Relaxed structures: CsRbCa2P2

In CsRbCa2P2, every P atom was replaced by As, Sb or Bi. Each began in the structure of CsRbCa2P2, and the atoms and the lattice relaxed within its symmetry.

CsRbCa2P2 (P4mm), relaxed in MS0 (VASP):
{"group": "P4mm", "cell": {"a": 5.099, "c": 7.944}, "sites": [["Ca", "2c", 0, 0.5, 0.6236], ["Cs", "1a", 0, 0, 0.0012], ["P", "1a", 0, 0, 0.4477], ["P", "1b", 0.5, 0.5, 0.8012], ["Rb", "1b", 0.5, 0.5, 0.2501]]}

CsRbCa2P2 (P4mm), relaxed in TPSS (VASP):
{"group": "P4mm", "cell": {"a": 5.101, "c": 7.95}, "sites": [["Ca", "2c", 0, 0.5, 0.6238], ["Cs", "1a", 0, 0, 0.9995], ["P", "1a", 0, 0, 0.4491], ["P", "1b", 0.5, 0.5, 0.7997], ["Rb", "1b", 0.5, 0.5, 0.2515]]}

CsRbCa2P2 (P4mm), relaxed in LDA (SIESTA):
{"group": "P4mm", "cell": {"a": 4.935, "c": 7.686}, "sites": [["Ca", "2c", 0, 0.5, 0.6239], ["Cs", "1a", 0, 0, 0.9971], ["P", "1a", 0, 0, 0.4415], ["P", "1b", 0.5, 0.5, 0.8082], ["Rb", "1b", 0.5, 0.5, 0.2529]]}

CsRbCa2As2 (P4mm), relaxed in MS0 (VASP):
{"group": "P4mm", "cell": {"a": 5.2, "c": 8.176}, "sites": [["As", "1a", 0, 0, 0.4437], ["As", "1b", 0.5, 0.5, 0.805], ["Ca", "2c", 0, 0.5, 0.6229], ["Cs", "1a", 0, 0, 0.9993], ["Rb", "1b", 0.5, 0.5, 0.2537]]}

CsRbCa2As2 (P4mm), relaxed in LDA (SIESTA):
{"group": "P4mm", "cell": {"a": 5.029, "c": 7.884}, "sites": [["As", "1a", 0, 0, 0.4386], ["As", "1b", 0.5, 0.5, 0.8111], ["Ca", "2c", 0, 0.5, 0.6238], ["Cs", "1a", 0, 0, 0.9953], ["Rb", "1b", 0.5, 0.5, 0.2549]]}

CsRbCa2Sb2 (P4mm), relaxed in MS0 (VASP):
{"group": "P4mm", "cell": {"a": 5.447, "c": 8.734}, "sites": [["Ca", "2c", 0, 0.5, 0.6234], ["Cs", "1a", 0, 0, 0.9912], ["Rb", "1b", 0.5, 0.5, 0.2611], ["Sb", "1a", 0, 0, 0.4334], ["Sb", "1b", 0.5, 0.5, 0.815]]}

CsRbCa2Sb2 (P4mm), relaxed in LDA (SIESTA):
{"group": "P4mm", "cell": {"a": 5.256, "c": 8.411}, "sites": [["Ca", "2c", 0, 0.5, 0.6238], ["Cs", "1a", 0, 0, 0.9883], ["Rb", "1b", 0.5, 0.5, 0.2621], ["Sb", "1a", 0, 0, 0.4288], ["Sb", "1b", 0.5, 0.5, 0.8205]]}

CsRbCa2Bi2 (P4mm), relaxed in MS0 (VASP):
{"group": "P4mm", "cell": {"a": 5.529, "c": 8.862}, "sites": [["Bi", "1a", 0, 0, 0.4304], ["Bi", "1b", 0.5, 0.5, 0.8178], ["Ca", "2c", 0, 0.5, 0.6227], ["Cs", "1a", 0, 0, 0.9905], ["Rb", "1b", 0.5, 0.5, 0.2633]]}

CsRbCa2Bi2 (P4mm), relaxed in TPSS (VASP):
{"group": "P4mm", "cell": {"a": 5.524, "c": 8.873}, "sites": [["Bi", "1a", 0, 0, 0.431], ["Bi", "1b", 0.5, 0.5, 0.817], ["Ca", "2c", 0, 0.5, 0.6236], ["Cs", "1a", 0, 0, 0.9874], ["Rb", "1b", 0.5, 0.5, 0.2649]]}

CsRbCa2Bi2 (P4mm), relaxed in LDA (SIESTA):
{"group": "P4mm", "cell": {"a": 5.327, "c": 8.557}, "sites": [["Bi", "1a", 0, 0, 0.4253], ["Bi", "1b", 0.5, 0.5, 0.8236], ["Ca", "2c", 0, 0.5, 0.6237], ["Cs", "1a", 0, 0, 0.9872], ["Rb", "1b", 0.5, 0.5, 0.264]]}

CsRbCa2As2 (P4mm), held on the lattice of CsRbCa2P2, relaxed in r2SCAN (VASP):
{"group": "P4mm", "cell": {"a": 5.073, "c": 7.944}, "sites": [["As", "1a", 0, 0, 0.4392], ["As", "1b", 0.5, 0.5, 0.8104], ["Ca", "2c", 0, 0.5, 0.6239], ["Cs", "1a", 0, 0, 0.9986], ["Rb", "1b", 0.5, 0.5, 0.2515]]}

CsRbCa2As2 (P4mm), held on the lattice of CsRbCa2P2, relaxed in PBEsol (VASP):
{"group": "P4mm", "cell": {"a": 5.02, "c": 7.807}, "sites": [["As", "1a", 0, 0, 0.4366], ["As", "1b", 0.5, 0.5, 0.8132], ["Ca", "2c", 0, 0.5, 0.6241], ["Cs", "1a", 0, 0, 0.997], ["Rb", "1b", 0.5, 0.5, 0.2525]]}

CsRbCa2As2 (P4mm), held on the lattice of CsRbCa2P2, relaxed in MS0 (VASP):
{"group": "P4mm", "cell": {"a": 5.099, "c": 7.944}, "sites": [["As", "1a", 0, 0, 0.4385], ["As", "1b", 0.5, 0.5, 0.8109], ["Ca", "2c", 0, 0.5, 0.6237], ["Cs", "1a", 0, 0, 0.9993], ["Rb", "1b", 0.5, 0.5, 0.2514]]}

CsRbCa2As2 (P4mm), held on the lattice of CsRbCa2P2, relaxed in HSE06 (VASP):
{"group": "P4mm", "cell": {"a": 5.076, "c": 7.94}, "sites": [["As", "1a", 0, 0, 0.4384], ["As", "1b", 0.5, 0.5, 0.811], ["Ca", "2c", 0, 0.5, 0.6239], ["Cs", "1a", 0, 0, 0.998], ["Rb", "1b", 0.5, 0.5, 0.2523]]}

CsRbCa2As2 (P4mm), held on the lattice of CsRbCa2P2, relaxed in LDA (SIESTA):
{"group": "P4mm", "cell": {"a": 4.934, "c": 7.685}, "sites": [["As", "1a", 0, 0, 0.4335], ["As", "1b", 0.5, 0.5, 0.8165], ["Ca", "2c", 0, 0.5, 0.624], ["Cs", "1a", 0, 0, 0.9949], ["Rb", "1b", 0.5, 0.5, 0.2546]]}
